Relaxed structures: Ga8PAs7

In Ga8PAs7, one As atom in 14 (site 1 of 3) was replaced by Ge or Te. All runs used one cell of 32 atoms, in which the atoms and the lattice relaxed.

Ga8PAs7 (R3), relaxed in PBEsol:
{"group": "R3", "cell": {"a": 9.742, "c": 11.95}, "sites": [["As", "3a", 0, 0, 0.3599], ["As", "9b", 0.0184, 0.2613, 0.1206], ["As", "9b", 0.0941, 0.6893, 0.546], ["Ga", "3a", 0, 0, 0.1572], ["Ga", "3a", 0, 0, 0.8396], ["Ga", "9b", 0.0409, 0.2629, 0.6154], ["Ga", "9b", 0.1062, 0.712, 0.0513], ["P", "3a", 0, 0, 0.6437]]}

Ge substituting for As (site 1 of 3) in Ga8PAs7 (R3), 1 in 14, relaxed in PBEsol:
32
Lattice="4.8811 8.4523 0.0027 4.8222 -8.4182 -0.0104 4.8678 2.8226 -7.9812" pbc="T T T"
As 9.707 0.029 -7.641
Ga 10.622 -2.275 -7.397
Ga 7.278 0.42 -7.368
Ga 11.219 1.971 -7.386
As 8.617 -3.384 -6.546
As 7.318 2.702 -6.542
As 8.378 9.226 -6.539
Ga 4.865 2.83 -6.099
Ga 9.72 5.656 -5.93
As 10.797 3.47 -5.452
As 6.206 -0.762 -5.447
As 7.295 5.828 -5.417
Ga 8.227 -1.85 -4.614
Ga 8.86 2.245 -4.622
Ga 7.23 8.114 -4.6
P 9.698 0.017 -4.269
As 4.879 2.839 -3.675
Ga 7.255 -5.263 -3.367
Ga 5.72 0.534 -3.373
Ga 6.458 4.723 -3.355
As 7.296 -2.954 -2.571
As 3.737 -0.589 -2.537
As 8.454 3.552 -2.511
Ga 4.852 -2.784 -2.092
Ga 9.721 0.041 -1.912
Ge 6.118 -6.361 -1.491
As 7.267 0.181 -1.466
As 5.933 6.234 -1.451
Ga 3.344 0.987 -0.623
Ga 7.219 2.463 -0.617
Ga 3.986 5.043 -0.622
P 4.859 2.827 -0.291

Ge substituting for As (site 1 of 3) in Ga8PAs7 (R3), 1 in 14, relaxed in r2SCAN:
32
Lattice="4.9036 8.4961 0.0011 4.8495 -8.4649 -0.0044 4.8882 2.8399 -8.0171" pbc="T T T"
As 9.755 0.031 -7.706
Ga 10.672 -2.284 -7.434
Ga 7.313 0.411 -7.403
Ga 11.275 1.98 -7.414
As 8.684 -3.391 -6.578
As 7.351 2.68 -6.578
As 8.394 9.291 -6.576
Ga 4.887 2.847 -6.125
Ga 9.764 5.684 -5.946
As 6.258 -0.778 -5.46
As 10.824 3.474 -5.464
As 7.324 5.878 -5.438
Ga 8.264 -1.864 -4.628
Ga 8.9 2.256 -4.635
Ga 7.267 8.151 -4.621
P 9.746 0.015 -4.263
As 4.897 2.854 -3.714
Ga 7.284 -5.294 -3.373
Ga 5.757 0.546 -3.386
Ga 6.472 4.756 -3.376
As 7.334 -2.996 -2.586
As 3.788 -0.581 -2.56
As 8.452 3.596 -2.536
Ga 4.878 -2.801 -2.106
Ga 9.77 0.049 -1.913
Ge 6.189 -6.417 -1.479
As 7.302 0.209 -1.457
As 5.944 6.262 -1.45
Ga 3.365 0.982 -0.617
Ga 7.26 2.479 -0.613
Ga 4.008 5.074 -0.625
P 4.884 2.843 -0.265

Ge substituting for As (site 1 of 3) in Ga8PAs7 (R3), 1 in 14, relaxed in HSE06:
32
Lattice="4.9017 8.4896 -0.0026 4.8787 -8.4763 -0.0076 4.9024 2.8319 -8.0144" pbc="T T T"
As 9.779 0.014 -7.69
Ga 10.704 -2.301 -7.434
Ga 7.339 0.409 -7.4
Ga 11.314 1.955 -7.415
As 8.714 -3.415 -6.571
As 7.367 2.685 -6.567
As 8.407 9.275 -6.577
Ga 4.902 2.839 -6.121
Ga 9.785 5.671 -5.954
As 6.275 -0.784 -5.461
As 10.86 3.464 -5.475
As 7.342 5.855 -5.446
Ga 8.284 -1.872 -4.637
Ga 8.928 2.242 -4.638
Ga 7.275 8.135 -4.62
P 9.78 -0.001 -4.28
As 4.906 2.845 -3.698
Ga 7.32 -5.302 -3.381
Ga 5.762 0.528 -3.389
Ga 6.493 4.74 -3.373
As 7.362 -3.001 -2.581
As 3.792 -0.609 -2.551
As 8.473 3.577 -2.537
Ga 4.906 -2.819 -2.104
Ga 9.794 0.034 -1.92
Ge 6.219 -6.423 -1.483
As 7.322 0.182 -1.471
As 5.957 6.263 -1.46
Ga 3.363 0.981 -0.631
Ga 7.28 2.459 -0.615
Ga 4.018 5.066 -0.627
P 4.901 2.832 -0.286

Te substituting for As (site 1 of 3) in Ga8PAs7 (R3), 1 in 14, relaxed in PBEsol:
32
Lattice="4.9207 8.5098 0.0033 4.878 -8.4851 -0.0133 4.9147 2.8369 -8.0312" pbc="T T T"
As 9.789 0.04 -7.743
Ga 7.358 0.439 -7.392
Ga 11.307 1.979 -7.443
Ga 10.624 -2.224 -7.233
As 8.645 -3.446 -6.562
As 8.408 9.306 -6.598
As 7.38 2.719 -6.547
Ga 4.896 2.828 -6.152
Ga 9.828 5.698 -5.976
As 6.248 -0.757 -5.5
As 10.832 3.457 -5.489
As 7.392 5.875 -5.427
Ga 8.256 -1.838 -4.662
Ga 8.907 2.238 -4.617
Ga 7.292 8.179 -4.646
P 9.79 0.011 -4.337
As 4.96 2.837 -3.715
Ga 7.443 -5.142 -3.555
Ga 5.765 0.505 -3.41
Ga 6.503 4.758 -3.39
As 7.37 -2.935 -2.567
As 3.784 -0.631 -2.578
As 8.461 3.603 -2.553
Ga 4.9 -2.837 -2.149
Ga 9.702 -0.14 -2.003
As 7.307 0.218 -1.465
As 6.007 6.25 -1.45
Te 6.333 -6.477 -1.447
Ga 7.289 2.508 -0.624
Ga 4.035 5.094 -0.616
Ga 3.682 0.804 -0.518
P 4.923 2.865 -0.294

Te substituting for As (site 1 of 3) in Ga8PAs7 (R3), 1 in 14, relaxed in r2SCAN:
32
Lattice="4.9387 8.548 0.0016 4.9236 -8.5393 -0.0044 4.936 2.8494 -8.0692" pbc="T T T"
As 9.846 0.037 -7.793
Ga 11.405 1.959 -7.458
Ga 7.395 0.4 -7.435
Ga 10.717 -2.211 -7.256
As 8.755 -3.451 -6.608
As 7.429 2.67 -6.601
As 8.447 9.351 -6.627
Ga 4.938 2.849 -6.206
Ga 9.875 5.716 -5.984
As 6.328 -0.796 -5.5
As 10.882 3.455 -5.511
As 7.424 5.94 -5.437
Ga 8.326 -1.876 -4.669
Ga 8.963 2.246 -4.636
Ga 7.334 8.232 -4.638
P 9.851 0.001 -4.315
As 4.98 2.849 -3.778
Ga 7.498 -5.2 -3.587
Ga 5.82 0.517 -3.427
Ga 6.513 4.787 -3.411
As 7.413 -3.01 -2.586
As 3.856 -0.615 -2.582
As 8.468 3.639 -2.58
Ga 4.934 -2.857 -2.151
Ga 9.745 -0.173 -1.988
Te 6.347 -6.506 -1.455
As 7.353 0.227 -1.453
As 5.987 6.252 -1.442
Ga 7.341 2.51 -0.621
Ga 4.027 5.087 -0.612
Ga 3.618 0.846 -0.544
P 4.953 2.853 -0.26

Te substituting for As (site 1 of 3) in Ga8PAs7 (R3), 1 in 14, relaxed in HSE06:
32
Lattice="4.9424 8.5538 0.0017 4.9284 -8.5457 -0.0031 4.9389 2.8516 -8.0798" pbc="T T T"
As 9.854 0.039 -7.792
Ga 11.427 1.953 -7.464
Ga 7.4 0.41 -7.44
Ga 10.72 -2.217 -7.263
As 8.755 -3.459 -6.615
As 7.434 2.685 -6.606
As 8.461 9.347 -6.632
Ga 4.941 2.848 -6.197
Ga 9.887 5.721 -6.005
As 6.329 -0.792 -5.507
As 10.899 3.46 -5.523
As 7.432 5.928 -5.449
Ga 8.329 -1.874 -4.678
Ga 7.338 8.222 -4.652
Ga 8.979 2.252 -4.646
P 9.862 0.001 -4.336
As 4.982 2.848 -3.766
Ga 7.506 -5.187 -3.589
Ga 5.809 0.506 -3.424
Ga 6.52 4.787 -3.412
As 7.422 -2.995 -2.582
As 3.839 -0.623 -2.582
As 8.478 3.636 -2.582
Ga 4.936 -2.86 -2.141
Ga 9.752 -0.173 -2.006
Te 6.351 -6.505 -1.458
As 7.355 0.221 -1.454
As 6 6.263 -1.444
Ga 7.348 2.507 -0.623
Ga 4.039 5.095 -0.614
Ga 3.615 0.852 -0.548
P 4.958 2.858 -0.271
